Relaxed structures from a DFT study of S on O's site in Pb2ZrTiO6 (R3m)

They can include metastable forms and reference structures, such as a clean host or a free molecule. Learned potentials proposed many of the starting structures, and made any amorphous part.

A periodic cell (O77Pb26STi13Zr13, charge +5, atomic moments summing to 0.8 μB), relaxed in r2SCAN:
130
Lattice="11.4679 -3.3105 4.7477 8.6009 1.6552 -9.4954 2.867 8.2762 9.4954" pbc="T T T"
O 9.881 2.483 -7.657
Ti 8.72 1.618 -6.211
O 10.045 0.731 -5.35
O 7.192 0.783 -5.327
O 12.897 0.902 -5.273
O 8.705 3.2 -5.178
Pb 11.677 3.2 -4.873
Zr 17.033 -0.136 -4.232
Zr 11.485 -0.026 -3.856
Zr 8.769 4.84 -3.876
O 15.724 -0.863 -2.869
O 11.444 1.791 -2.892
O 12.786 4.135 -2.893
O 13.025 -0.783 -2.817
O 17.313 1.598 -2.731
O 5.812 1.74 -2.743
O 10.097 4.19 -2.666
O 18.573 -0.456 -2.558
Pb 14.284 1.448 -2.518
Pb 8.765 1.594 -2.455
Pb 11.572 6.601 -2.434
S 18.374 0.906 -1.837
Ti 16.996 3.599 -1.634
Ti 14.356 -1.679 -1.546
Ti 11.547 3.33 -1.482
Ti 5.767 3.293 -1.433
O 9.994 7.308 -0.659
O 2.794 0.068 -0.597
O 8.526 0.052 -0.572
O 13.027 2.509 -0.637
O 14.366 -0.001 -0.54
O 16.068 2.431 -0.464
O 4.398 2.504 -0.458
O 10.151 2.464 -0.511
O 7.279 2.663 -0.532
O 11.623 4.973 -0.485
O 17.115 5.026 -0.514
O 12.877 7.55 -0.541
Pb 5.804 -0.06 -0.096
Pb 11.545 -0.004 -0.026
Pb 8.646 4.884 -0.05
Pb 14.213 5.082 -0.012
Pb 16.881 -0.126 0.165
Zr 8.648 1.637 0.846
Zr 2.922 1.612 0.859
Zr 14.332 1.753 0.854
Zr 17.198 6.608 0.887
Zr 11.408 6.679 0.894
O 18.445 0.972 1.725
O 19.89 3.425 1.723
O 11.24 8.536 1.772
Pb 8.605 -1.96 1.942
O 11.594 -1.558 1.92
O 5.827 -1.498 1.901
O 10.108 0.734 1.938
O 4.389 0.772 1.902
O 12.822 0.87 1.856
O 2.908 3.394 1.94
O 14.278 3.502 1.882
O 7.271 5.704 1.892
O 12.99 5.94 1.937
O 18.77 5.893 1.915
O 15.746 0.759 1.984
O 7.087 0.962 1.958
O 8.718 3.364 1.965
O 9.964 5.784 1.96
O 15.666 5.884 1.976
Pb 17.328 3.143 2.196
Pb 5.76 3.221 2.218
Pb 14.222 -1.481 2.302
Pb 11.451 3.274 2.334
Pb 14.395 8.099 2.263
Pb 8.648 8.234 2.316
Ti 5.693 -0.011 3.193
Ti 20.06 4.837 3.154
Ti 11.388 -0.008 3.265
Ti 14.304 4.939 3.279
Ti 8.595 4.988 3.259
O 7.184 -0.661 4.237
O 12.976 -0.699 4.204
O 5.652 1.705 4.162
O 11.392 1.665 4.228
O 17.192 1.7 4.172
Pb 8.424 1.765 4.243
O 7.185 4.049 4.167
O 12.853 4.169 4.214
O 18.603 4.157 4.15
O 20.141 6.516 4.181
O 8.548 6.609 4.217
O 10.133 -0.89 4.299
O 9.976 4.131 4.306
O 4.258 4.223 4.259
O 15.71 4.172 4.265
O 14.389 6.623 4.259
Pb 14.42 1.768 4.586
Pb 17.055 6.389 4.581
Pb 11.497 6.589 4.709
Pb 5.835 6.744 4.681
Zr 17.251 3.269 5.62
Zr 5.688 3.38 5.596
Zr 8.666 8.329 5.622
Zr 11.349 3.319 5.68
O 13.004 2.421 6.528
Pb 12.019 0.258 6.562
O 7.231 2.36 6.558
O 17.17 5.076 6.601
O 7.161 7.342 6.639
O 10.078 7.308 6.628
O 4.43 7.378 6.598
O 15.669 2.491 6.662
O 5.777 5.036 6.726
O 11.543 5.045 6.716
O 12.771 7.489 6.659
O 10.087 2.272 6.968
Pb 14.388 4.872 6.978
Pb 8.557 5.278 7.008
Ti 14.405 1.686 7.99
Ti 11.499 6.613 8.005
Ti 5.748 6.665 7.984
O 12.754 0.934 8.86
O 14.223 3.363 8.886
O 15.782 5.773 8.897
O 18.603 5.749 8.971
O 7.185 5.933 9
O 10.029 5.901 8.992
O 12.866 5.901 9.067
Pb 11.65 3.262 9.323
Pb 3.042 8.255 9.304
Zr 14.4 4.972 10.351
O 12.839 4.1 11.347

A periodic cell (O77Pb26STi13Zr13, charge +6), relaxed in r2SCAN:
130
Lattice="11.4679 -3.3105 4.7477 8.6009 1.6552 -9.4954 2.867 8.2762 9.4954" pbc="T T T"
O 9.9 2.565 -7.643
Ti 8.63 1.608 -6.28
O 8.48 3.337 -5.381
O 7.264 0.705 -5.303
O 12.97 0.791 -5.288
O 10.103 0.917 -5.305
Pb 11.729 3.169 -4.905
Zr 8.819 4.712 -3.952
Zr 11.462 -0.038 -3.88
Zr 17.261 0.101 -3.792
O 18.656 -1.05 -2.869
O 15.688 -0.873 -2.897
O 5.851 1.824 -2.877
O 11.693 1.752 -2.9
O 12.745 4.235 -2.888
O 12.983 -0.873 -2.831
O 10.056 3.929 -2.732
Pb 14.166 1.509 -2.606
O 17.473 1.705 -2.58
Pb 11.721 6.622 -2.482
Pb 8.68 1.575 -2.446
Ti 16.996 3.423 -1.709
Ti 14.356 -1.674 -1.51
Ti 5.755 3.208 -1.524
Ti 11.527 3.328 -1.487
O 8.516 0.009 -0.555
O 14.351 -0.015 -0.568
O 2.725 0.052 -0.596
O 7.301 2.616 -0.632
O 13.074 2.581 -0.625
O 17.071 5.01 -0.592
O 12.943 7.387 -0.574
O 10.204 2.314 -0.534
O 4.438 2.409 -0.507
O 11.449 4.923 -0.506
O 10.079 7.517 -0.435
O 16.099 2.434 -0.35
Pb 17.193 0.122 -0.166
Pb 0.086 0.037 -0.056
Pb 5.807 0.001 -0.053
Pb 11.411 -0.05 -0.058
Pb 14.356 4.933 -0.082
Pb 8.627 4.991 -0.05
Zr 14.266 1.583 0.77
Zr 8.651 1.68 0.848
Zr 2.934 1.65 0.864
Zr 11.523 6.615 0.903
S 18.706 3.996 1.172
O 18.457 1.095 1.601
O 18.645 5.415 1.729
O 12.737 0.859 1.834
O 11.57 -1.59 1.921
O 4.319 0.616 1.882
O 10.019 0.639 1.927
O 7.032 0.936 1.893
O 2.835 3.412 1.922
O 8.695 3.402 1.87
O 14.512 3.365 1.855
O 19.904 3.403 1.915
O 7.218 5.648 1.894
O 12.986 5.604 1.892
O 9.968 5.784 1.931
O 15.673 5.83 1.895
O 11.659 8.361 1.919
O 15.795 0.815 1.976
Pb 5.897 3.296 2.247
Pb 11.467 3.391 2.236
Pb 14.229 -1.676 2.275
Pb 8.669 -1.555 2.307
Pb 16.673 2.903 2.339
Pb 14.393 8.332 2.283
Pb 8.654 8.429 2.255
Ti 5.798 -0.016 3.241
Ti 11.485 0.001 3.248
Ti 8.612 5.04 3.232
Ti 14.322 5.024 3.237
Ti 20.226 5.073 3.441
O 17.203 1.66 4.142
O 15.788 4.081 4.134
O 12.977 -0.708 4.189
O 11.363 1.647 4.185
O 5.559 1.658 4.176
O 7.225 3.987 4.162
O 10.024 4.14 4.184
O 12.941 4.06 4.159
O 4.277 4.223 4.228
O 14.305 6.591 4.229
O 19.97 6.705 4.199
O 10.118 -0.877 4.254
O 7.269 -0.646 4.251
O 18.722 4.203 4.27
O 8.546 6.577 4.265
Pb 8.693 1.765 4.49
Pb 14.308 1.708 4.698
Pb 17.299 6.611 4.669
Pb 5.779 6.738 4.67
Pb 11.421 6.709 4.677
Zr 11.455 3.324 5.515
Zr 17.277 3.321 5.572
Zr 5.717 3.367 5.568
Zr 8.598 8.336 5.618
O 7.106 2.239 6.621
O 15.636 2.503 6.628
O 17.139 5.056 6.62
O 4.324 7.308 6.613
O 10.058 7.329 6.627
O 7.024 7.518 6.628
O 12.748 7.501 6.644
O 12.897 2.425 6.651
O 9.922 2.507 6.702
O 11.463 5.009 6.699
O 5.772 5.063 6.652
Pb 11.701 -0.05 6.851
Pb 8.766 5.079 6.943
Pb 14.591 4.975 6.972
Ti 14.408 1.644 7.947
Ti 11.469 6.647 7.998
Ti 5.734 6.665 7.964
Pb 11.854 3.489 8.696
O 12.743 0.919 8.923
O 14.219 3.339 8.891
O 10.039 5.778 8.918
O 18.673 5.788 8.897
O 15.82 5.725 8.952
O 12.882 5.817 8.962
O 7.179 5.973 8.985
Zr 8.475 5.051 10.243
Zr 14.274 4.935 10.408
O 8.804 6.68 11.429
O 12.747 4.109 11.457

A periodic cell (O35Pb12STi6Zr6, charge +6), relaxed in r2SCAN:
60
Lattice="5.7339 -6.621 -4.7477 -2.867 8.2762 -4.7477 5.7339 6.621 4.7477" pbc="T T T"
O 4.137 2.567 -7.562
O 1.369 2.858 -7.249
S 1.164 4.169 -6.503
Ti 3 1.666 -6.179
O 7.156 5.666 -5.395
O 4.002 5.872 -5.336
O 5.696 -1.688 -5.163
O 4.216 0.681 -5.223
Pb 3.083 -1.531 -5.095
O 2.888 3.182 -5.068
O -1.144 5.757 -5.115
Pb 5.97 3.333 -5.038
Zr 5.81 0.094 -3.868
Zr 2.963 4.892 -3.852
Zr 8.578 5.178 -3.922
O 7.028 4.224 -2.851
O 1.142 4.296 -2.945
O 2.62 6.796 -2.931
O 8.38 6.923 -2.918
Pb 6.246 -2.968 -2.798
O 5.615 1.805 -2.8
Pb 8.635 1.905 -2.785
O 4.189 9.145 -2.842
O 7.219 -0.809 -2.732
O 4.291 -0.985 -2.607
Pb 3.105 1.814 -2.56
O 4.241 4.14 -2.639
O 1.476 9.351 -2.557
Pb 0.165 6.57 -2.536
Pb 5.873 6.605 -2.523
Ti 8.796 -1.569 -1.65
Ti 2.697 -1.375 -1.6
Ti 2.919 8.241 -1.606
Ti 5.768 3.387 -1.531
Ti 0.03 3.34 -1.436
O 1.437 2.479 -0.579
O 7.196 2.588 -0.57
O 4.247 7.427 -0.553
O 7.175 7.41 -0.588
O 5.667 4.994 -0.499
O 1.411 7.559 -0.477
O 8.639 -0.149 -0.384
O 2.943 -0.035 -0.374
O 10.121 2.412 -0.425
O 4.33 2.579 -0.442
O 3.018 9.905 -0.362
Pb 5.866 -0.186 -0.347
Pb 3.132 4.971 -0.256
Pb 0.122 0.258 -0.153
Pb 5.359 9.967 0.197
Zr 8.449 1.569 0.551
Zr 5.783 6.69 0.768
Zr 2.956 1.648 0.869
O 2.763 3.475 1.878
O 4.227 5.812 1.914
O 5.555 8.467 1.852
O 7.192 5.833 2.013
O 8.73 3.243 2.122
O 4.169 10.772 2.097
Pb 5.728 3.094 2.166

A periodic cell (O77Pb26STi13Zr13, charge +6), relaxed in r2SCAN:
130
Lattice="11.4679 -3.3105 4.7477 8.6009 1.6552 -9.4954 2.867 8.2762 9.4954" pbc="T T T"
O 9.862 2.429 -7.628
Ti 8.726 1.59 -6.187
O 10.007 0.677 -5.297
O 7.167 0.791 -5.322
O 12.852 0.907 -5.252
O 15.722 0.871 -5.288
O 8.687 3.181 -5.161
Pb 11.688 3.168 -4.896
Zr 17.026 -0.169 -4.262
Zr 11.517 -0.041 -3.836
Zr 8.763 4.818 -3.845
O 15.749 -0.977 -2.895
O 11.391 1.766 -2.876
O 12.761 4.091 -2.877
O 5.696 1.78 -2.84
O 13.046 -0.717 -2.731
O 17.256 1.488 -2.647
O 10.047 4.144 -2.6
O 18.562 -0.512 -2.545
Pb 14.261 1.448 -2.523
Pb 8.801 1.582 -2.454
Pb 11.638 6.597 -2.446
S 18.273 0.765 -1.769
Ti 14.397 -1.701 -1.554
Ti 17.025 3.577 -1.587
Ti 11.548 3.322 -1.474
Ti 5.751 3.281 -1.405
O 2.791 0.019 -0.561
O 13.014 2.402 -0.648
O 7.229 2.574 -0.569
O 9.953 7.219 -0.621
O 8.56 0.021 -0.537
O 14.541 -0.005 -0.523
O 10.136 2.439 -0.463
O 4.352 2.473 -0.469
O 17.213 5.002 -0.48
O 12.846 7.507 -0.522
O 16.158 2.412 -0.362
O 11.617 4.906 -0.445
Pb 5.818 -0.061 -0.069
Pb 8.72 4.9 -0.053
Pb 11.517 -0.019 -0.035
Pb 14.269 5.124 0.021
Pb 16.834 -0.083 0.232
Zr 2.894 1.6 0.892
Zr 8.646 1.623 0.857
Zr 14.289 1.744 0.875
Zr 17.242 6.605 0.922
Zr 11.435 6.657 0.913
O 18.393 0.949 1.686
O 19.841 3.393 1.76
O 11.208 8.488 1.803
Pb 8.779 -1.924 1.937
O 11.455 -1.6 1.949
O 12.791 0.805 1.859
O 7.003 0.872 1.886
O 2.811 3.384 1.948
O 14.233 3.455 1.917
O 7.278 5.729 1.917
O 10.028 0.717 2.01
O 15.721 0.725 1.979
O 4.313 0.762 1.964
O 8.538 3.315 2.014
O 9.983 5.663 1.958
O 15.668 5.82 1.985
O 12.972 5.87 1.965
O 18.766 5.889 1.978
Pb 5.896 3.192 2.246
Pb 17.321 3.153 2.169
Pb 14.282 -1.546 2.341
Pb 11.518 3.385 2.32
Pb 8.669 8.238 2.294
Pb 14.513 8.172 2.276
Ti 5.718 0.004 3.202
Ti 20.08 4.814 3.167
Ti 11.418 -0.036 3.287
Ti 8.574 4.97 3.28
Ti 14.327 4.952 3.302
O 12.93 -0.753 4.217
O 5.63 1.68 4.181
O 17.188 1.666 4.188
O 7.107 4.144 4.214
O 12.818 4.165 4.234
O 18.576 4.188 4.193
O 20.23 6.467 4.216
O 8.581 6.592 4.233
O 10.078 -0.852 4.33
O 11.35 1.63 4.251
Pb 8.805 1.734 4.297
O 9.909 4.011 4.308
O 15.691 4.128 4.281
O 4.216 4.179 4.303
O 14.407 6.585 4.303
Pb 17.129 6.327 4.542
Pb 14.42 1.729 4.632
Pb 5.849 6.601 4.722
Pb 11.535 6.654 4.72
Zr 17.262 3.238 5.621
Zr 5.721 3.308 5.617
Zr 8.654 8.289 5.603
Zr 11.397 3.353 5.684
O 12.956 2.375 6.565
O 17.073 5.056 6.625
O 4.414 7.361 6.637
Pb 11.957 0.271 6.695
O 7.187 2.348 6.687
O 15.655 2.452 6.662
O 5.689 5.017 6.707
O 7.151 7.311 6.667
O 10.09 7.359 6.653
O 12.794 7.424 6.686
O 11.433 5.037 6.752
O 10.042 2.204 6.872
Pb 14.507 4.872 6.99
Pb 8.638 5.245 7.048
Ti 14.424 1.655 8.014
Ti 5.771 6.628 8.004
Ti 11.506 6.612 8.019
O 12.728 0.926 8.904
O 14.249 3.34 8.893
O 15.759 5.823 8.922
O 7.117 5.806 9.011
O 18.627 5.769 8.975
O 9.967 5.936 9.003
O 12.803 5.845 9.124
Pb 3.058 8.204 9.304
Pb 11.669 3.26 9.353
Zr 14.43 4.939 10.351
O 12.848 4.03 11.356
O 8.511 6.754 11.41

A periodic cell (O35Pb12STi6Zr6, charge +6), relaxed in r2SCAN:
60
Lattice="5.7339 -6.621 -4.7477 -2.867 8.2762 -4.7477 5.7339 6.621 4.7477" pbc="T T T"
O 3.088 -0.043 -7.464
O 4.416 2.353 -7.464
Ti 2.751 1.749 -6.284
O 5.533 -1.501 -5.427
O 2.804 3.417 -5.361
O 4.229 5.888 -5.304
Pb 3.078 -1.576 -5.223
O 4.244 1.007 -5.159
O 7.207 5.919 -5.233
O -1.132 5.807 -5.017
Pb 5.657 3.206 -4.902
S -0.113 5.252 -4.009
Zr 8.371 4.936 -3.947
Zr 5.835 -0.02 -3.847
Zr 2.944 4.898 -3.812
O -1.012 4.325 -3.176
O 7.39 9.068 -2.975
O 4.226 -0.844 -2.896
O 4.442 4.109 -2.897
O 2.879 6.738 -2.892
O 1.679 9.188 -2.905
O 7.25 -0.913 -2.823
O 5.666 1.747 -2.802
O 4.435 9.004 -2.786
O 7.204 4.037 -2.672
Pb 6.029 -3.37 -2.641
Pb 8.782 1.528 -2.557
Pb 3.157 1.705 -2.631
O 1.535 4.029 -2.613
Pb 5.598 6.547 -2.562
O 3.066 -3.291 -2.526
Pb -0.254 7.022 -2.188
Ti 2.833 -1.485 -1.895
Ti 2.825 8.253 -1.624
Ti 8.584 -1.632 -1.54
Ti 0.163 3.229 -1.539
Ti 5.814 3.305 -1.451
O 9.88 2.746 -0.664
Pb 5.561 9.513 -0.743
O 8.654 0.071 -0.586
O 4.198 2.586 -0.599
O 5.604 4.987 -0.558
O 7.099 7.532 -0.591
O 1.319 7.587 -0.633
O 2.97 9.979 -0.57
O 3.044 -0.151 -0.517
O 4.253 7.482 -0.541
O 1.258 2.431 -0.315
O 7.009 2.492 -0.297
Pb 5.966 0.029 -0.158
Pb 3.018 4.851 -0.151
Zr 2.935 1.555 0.736
Zr 8.685 1.818 0.796
Zr 5.701 6.622 0.846
O 2.93 3.35 1.937
O 7.147 5.693 1.949
O 4.187 5.782 1.892
O 5.6 8.351 2.013
Pb 5.532 3.176 2.093
Pb 5.672 6.598 4.571

A periodic cell (O35Pb12STi6Zr6, charge +6), relaxed in HSE06:
60
Lattice="5.7339 -6.621 -4.7477 -2.867 8.2762 -4.7477 5.7339 6.621 4.7477" pbc="T T T"
O 4.112 2.57 -7.566
O 1.323 2.823 -7.239
S 1.123 4.137 -6.52
Ti 3.014 1.629 -6.123
O 7.145 5.716 -5.335
O 4.06 5.874 -5.345
O 5.772 -1.679 -5.192
O 4.317 0.789 -5.218
O -1.168 5.776 -5.179
O 2.903 3.186 -5.09
Pb 5.975 3.197 -5.033
Zr 8.622 5.13 -3.949
Zr 5.595 -0.019 -3.763
Zr 3.063 4.872 -3.823
O 7.211 -0.912 -2.876
Pb 8.332 1.839 -2.852
O 1.316 4.203 -2.95
O 2.689 6.75 -2.917
O 8.466 6.859 -2.878
O 4.145 9.143 -2.884
O 5.873 1.758 -2.784
O 7.216 4.214 -2.78
Pb 6.265 -3.051 -2.691
O 4.39 4.105 -2.681
Pb 2.559 1.872 -2.617
O 1.442 9.257 -2.577
Pb 2.848 11.292 -2.581
O 4.356 -1.032 -2.453
Pb 5.9 6.535 -2.474
Pb 0.186 6.473 -2.432
Ti 8.787 -1.627 -1.589
Ti 2.658 -1.367 -1.597
Ti 2.907 8.216 -1.571
Ti 5.63 3.275 -1.475
Ti -0.09 3.324 -1.341
O 1.435 2.505 -0.556
O 4.293 7.441 -0.556
O 7.233 7.363 -0.552
O 8.538 -0.121 -0.48
O 7.231 2.634 -0.53
O 5.842 4.983 -0.541
Pb 8.332 4.974 -0.535
O 1.481 7.477 -0.46
O 2.793 0.01 -0.419
O 10.14 2.42 -0.362
O 4.417 2.53 -0.362
O 2.977 9.887 -0.405
Pb 5.827 -0.209 -0.228
Pb 0.156 0.187 -0.053
Pb 2.799 5.089 -0.13
Pb 5.423 9.888 0.268
Zr 8.435 1.54 0.535
Zr 5.676 6.604 0.799
Zr 2.928 1.63 0.872
O 2.754 3.42 1.927
O 4.197 5.737 1.9
O 7.236 5.803 1.929
O 5.801 8.393 1.878
O 4.329 10.727 2.015
O 8.717 3.211 2.113

A periodic cell (O35Pb12STi6Zr6, charge +5, net moment 1 μB), relaxed in HSE06:
60
Lattice="5.7339 -6.621 -4.7477 -2.867 8.2762 -4.7477 5.7339 6.621 4.7477" pbc="T T T"
O 4.132 2.558 -7.56
O 1.329 2.855 -7.232
S 1.159 4.216 -6.523
Ti 3.003 1.637 -6.135
O 4.079 5.883 -5.367
O 7.128 5.724 -5.298
O 5.782 -1.678 -5.195
O 4.293 0.771 -5.23
O -1.223 5.778 -5.206
O 2.902 3.175 -5.082
Pb 6.007 3.205 -5.058
Zr 8.634 5.117 -3.931
Zr 5.605 -0.009 -3.784
Zr 3.063 4.863 -3.848
O 7.257 -0.83 -2.874
O 1.347 4.184 -2.916
O 2.683 6.751 -2.946
O 8.445 6.871 -2.89
Pb 6.279 -3.05 -2.807
O 5.901 1.785 -2.819
Pb 8.331 1.787 -2.819
O 4.141 9.154 -2.835
O 4.393 4.127 -2.684
O 7.202 4.269 -2.724
Pb 2.546 1.887 -2.611
O 1.442 9.24 -2.6
Pb 5.922 6.524 -2.476
O 4.376 -0.992 -2.45
Pb 0.187 6.446 -2.441
Ti 8.77 -1.635 -1.568
Ti 2.657 -1.382 -1.61
Ti 2.883 8.207 -1.586
Ti 5.637 3.286 -1.48
Ti -0.097 3.317 -1.37
O 7.213 7.359 -0.552
O 1.453 2.513 -0.535
O 7.235 2.613 -0.53
O 5.814 4.961 -0.5
Pb 8.352 4.953 -0.538
O 4.236 7.407 -0.522
O 1.441 7.45 -0.508
O 8.558 -0.112 -0.436
O 2.799 -0.013 -0.417
O 10.139 2.421 -0.372
O 4.424 2.501 -0.395
O 2.842 9.872 -0.38
Pb 5.839 -0.22 -0.264
Pb 0.138 0.19 -0.066
Pb 2.828 5.098 -0.134
Pb 5.393 9.8 0.215
Zr 8.438 1.551 0.588
Zr 5.675 6.602 0.821
Zr 2.925 1.624 0.858
O 2.845 3.429 1.921
O 4.221 5.747 1.948
O 7.247 5.789 1.921
O 5.829 8.335 1.965
O 8.727 3.276 2.072
O 4.313 10.746 2.06
Pb 5.681 3.04 2.177

A periodic cell (O35Pb12STi6Zr6, charge +4), relaxed in HSE06:
60
Lattice="5.7339 -6.621 -4.7477 -2.867 8.2762 -4.7477 5.7339 6.621 4.7477" pbc="T T T"
O 4.19 2.492 -7.563
O 3.042 0 -7.439
Ti 2.931 1.488 -6.324
S 1.298 4.177 -5.753
O 5.561 -1.62 -5.313
O 4.151 5.838 -5.303
O 4.24 1.025 -5.153
O 2.577 3.357 -5.22
O 7.096 5.857 -5.231
Pb 3.07 -1.752 -4.936
Pb 5.811 3.209 -4.775
Zr 5.725 0.016 -3.881
Zr 8.493 5.053 -3.924
Zr 3.023 5.01 -3.735
O 7.236 8.81 -3.001
O 4.294 9.09 -2.876
O 4.196 -0.877 -2.815
O 7.167 -0.917 -2.843
O 5.678 1.725 -2.778
O 4.389 4.031 -2.834
O 7.114 4.06 -2.822
O 2.831 6.762 -2.786
Pb 6.203 -3.073 -2.736
O 1.408 4.234 -2.658
O 1.575 9.215 -2.7
Pb -0.07 6.339 -2.613
Pb 3.12 1.683 -2.477
Pb 5.784 6.916 -2.523
Pb 8.59 1.656 -2.39
Ti 2.621 -1.453 -1.669
Ti 2.712 8.208 -1.581
Ti 8.692 -1.583 -1.522
Ti 0.139 3.333 -1.537
Ti 5.807 3.35 -1.457
O 8.486 0.027 -0.58
O 9.991 2.535 -0.552
O 7.139 7.462 -0.603
O 2.973 -0.03 -0.469
O 7.12 2.448 -0.509
O 1.343 2.474 -0.462
O 4.272 2.568 -0.506
O 5.669 4.948 -0.453
O 1.434 7.581 -0.465
O 4.357 7.66 -0.513
O 3.044 10.005 -0.534
O 4.371 12.496 -0.503
Pb 6.02 0.095 -0.192
Pb 0.048 0.204 -0.123
Pb 3.057 4.836 -0.07
Pb 5.121 9.66 0.085
Zr 5.74 6.614 0.792
Zr 2.934 1.56 0.892
Zr 8.701 1.751 0.938
O 8.363 3.553 1.833
O 5.67 8.471 1.839
O 4.406 10.795 1.817
O 2.792 3.418 1.877
O 4.179 5.805 1.914
O 7.159 5.995 2.057
Pb 5.854 3.17 2.196

A periodic cell (O35Pb12STi6Zr6, charge +3, net moment 1 μB), relaxed in HSE06:
60
Lattice="5.7339 -6.621 -4.7477 -2.867 8.2762 -4.7477 5.7339 6.621 4.7477" pbc="T T T"
O 4.149 2.533 -7.566
Ti 2.93 1.509 -6.334
S 1.615 4.348 -5.825
O 5.574 -1.639 -5.273
O 7.15 5.871 -5.26
O 4.231 0.969 -5.196
O 2.722 3.351 -5.185
O 4.28 5.843 -5.248
Pb 3.101 -1.738 -4.935
Pb 5.832 3.243 -4.776
Zr 5.726 0.022 -3.862
Zr 8.533 5.016 -3.888
Zr 3.056 5.046 -3.741
Pb 6.236 -3.087 -2.965
O 7.182 8.863 -2.95
O 4.259 9.093 -2.851
O 7.164 -0.907 -2.82
O 4.158 -0.822 -2.821
O 5.669 1.75 -2.811
O 4.371 4.038 -2.772
O 7.076 4.105 -2.802
O 8.704 6.683 -2.751
O 2.761 6.787 -2.835
O 1.358 4.244 -2.719
O 1.556 9.193 -2.747
Pb 3.145 1.693 -2.487
Pb 0.004 6.344 -2.544
Pb 5.801 6.911 -2.499
Pb 8.664 1.632 -2.4
Ti 2.591 -1.483 -1.676
Ti 0.125 3.295 -1.603
Ti 8.656 -1.602 -1.468
Ti 5.814 3.364 -1.45
Ti 2.73 8.217 -1.525
O 8.514 0.034 -0.562
O 7.125 7.459 -0.585
O 2.934 -0.07 -0.46
O 7.123 2.446 -0.509
O 1.349 2.487 -0.481
O 4.288 2.499 -0.517
O 10.002 2.518 -0.527
O 1.388 7.535 -0.506
O 4.261 7.517 -0.541
O 2.871 9.966 -0.514
O 4.386 12.406 -0.511
O 5.65 4.92 -0.417
Pb 5.967 0.113 -0.138
Pb -0.011 0.179 -0.098
Pb 3.112 4.888 -0.069
Pb 5.212 9.751 -0.037
Zr 5.715 6.656 0.809
Zr 2.931 1.54 0.867
Zr 8.656 1.761 0.924
O 2.84 3.411 1.865
O 8.461 3.547 1.856
O 4.155 5.826 1.903
O 5.633 8.427 1.907
O 4.346 10.786 1.899
O 7.105 5.918 2.061
Pb 5.733 3.176 2.251

A periodic cell (O35Pb12STi6Zr6, charge +2), relaxed in HSE06:
60
Lattice="5.7339 -6.621 -4.7477 -2.867 8.2762 -4.7477 5.7339 6.621 4.7477" pbc="T T T"
O 4.198 2.428 -7.59
Ti 2.92 1.626 -6.27
O 4.278 0.727 -5.351
O 5.745 -1.696 -5.28
O 4.419 5.603 -5.261
O 7.124 5.691 -5.297
O 2.932 3.15 -5.204
S 1.48 5.919 -5.193
Pb 2.887 -1.405 -4.924
Pb 5.702 -6.455 -4.805
Pb 5.954 3.309 -4.757
Pb 0.043 3.38 -4.677
Zr 5.758 -0.01 -3.868
Zr 8.625 5.04 -3.866
Zr 3.079 4.602 -3.843
O 2.182 6.514 -3.795
O 4.054 -0.677 -2.974
O 5.752 1.702 -2.86
O 4.237 8.908 -2.875
O 7.162 -1.015 -2.794
O 1.448 3.985 -2.777
O 7.198 4.009 -2.783
O 8.547 6.718 -2.83
O 1.547 9.033 -2.784
O 7.182 9 -2.81
O 4.534 4.098 -2.697
Pb 6.089 -3.304 -2.551
O 2.941 -3.174 -2.633
Pb 5.849 6.916 -2.56
Pb 3.103 1.574 -2.449
Pb 8.674 1.837 -2.367
Pb -0.018 6.562 -2.406
Ti 2.489 -1.494 -1.679
Ti 2.852 8.438 -1.451
Ti 8.587 -1.64 -1.413
Ti 0.082 3.293 -1.446
Ti 5.815 3.394 -1.423
O 4.224 7.316 -0.691
O 2.698 0.059 -0.622
O 1.473 7.371 -0.628
O 7.171 7.371 -0.563
O 4.126 12.539 -0.609
O 8.568 -0.083 -0.479
O 4.37 2.385 -0.528
O 7.197 2.412 -0.467
O 10.027 2.458 -0.501
O 1.359 2.477 -0.439
O 5.749 4.86 -0.415
O 2.875 9.869 -0.429
Pb 5.97 0.29 -0.216
Pb 2.835 4.935 -0.008
Zr 5.597 6.716 0.767
Zr 2.935 1.56 0.871
Zr 8.635 1.826 1.004
O 2.866 3.339 1.844
O 7.091 5.739 1.79
O 4.212 5.665 1.897
O 5.615 8.363 1.9
O 4.426 10.783 1.875
Pb 5.493 3.546 2.186

A periodic cell (O35Pb12STi6Zr6, charge +1, net moment 1 μB), relaxed in HSE06:
60
Lattice="5.7339 -6.621 -4.7477 -2.867 8.2762 -4.7477 5.7339 6.621 4.7477" pbc="T T T"
O 4.159 2.471 -7.625
Ti 2.907 1.695 -6.207
O 5.671 -1.651 -5.34
O 4.357 0.889 -5.339
O 2.841 3.281 -5.252
O 7.201 5.869 -5.309
O 4.479 5.589 -5.229
S 1.596 6.26 -5.226
Pb 5.853 3.23 -4.777
Pb 8.558 8.24 -4.752
Pb 0.091 3.334 -4.716
Zr 5.666 -0.046 -3.86
Zr 8.614 4.94 -3.887
Zr 3.086 4.914 -3.673
O 3.967 -0.66 -3.016
O 4.159 9.146 -2.959
O 0.152 1.761 -2.864
O 8.65 6.682 -2.864
O 1.467 8.863 -2.915
O 7.096 -1.103 -2.845
O 5.968 1.635 -2.829
O 4.451 3.82 -2.783
O 7.112 4.079 -2.838
O 1.411 4.158 -2.848
O 7.151 8.974 -2.806
O 3.138 6.625 -2.665
Pb 2.774 1.654 -2.518
Pb -0.01 6.555 -2.476
Pb 5.831 6.834 -2.482
Pb 5.96 -3.353 -2.429
Pb 8.458 1.654 -2.437
Ti 2.492 -1.537 -1.726
Ti -0.008 3.298 -1.469
Ti 5.764 3.349 -1.459
Ti 2.838 8.208 -1.505
Ti 8.596 -1.671 -1.439
O 2.502 0.104 -0.699
O 8.437 -0.035 -0.559
O 7.241 2.507 -0.552
O 5.66 4.938 -0.56
O 4.409 7.675 -0.568
O 2.731 9.939 -0.622
O 4.253 12.429 -0.595
O 4.476 2.26 -0.489
O 10.111 2.434 -0.528
O 1.479 2.645 -0.515
O 1.52 7.382 -0.522
O 7.264 7.358 -0.536
Pb 8.533 5.153 -0.204
Pb 5.856 0.274 -0.032
Pb 2.716 4.887 0.003
Zr 2.852 1.573 0.825
Zr 5.553 6.669 0.827
Zr 8.662 1.793 0.902
O 7.048 5.658 1.759
O 4.415 10.681 1.844
O 2.963 3.321 1.879
O 8.626 3.459 1.937
O 4.087 5.825 1.872
Pb 5.561 3.221 2.276
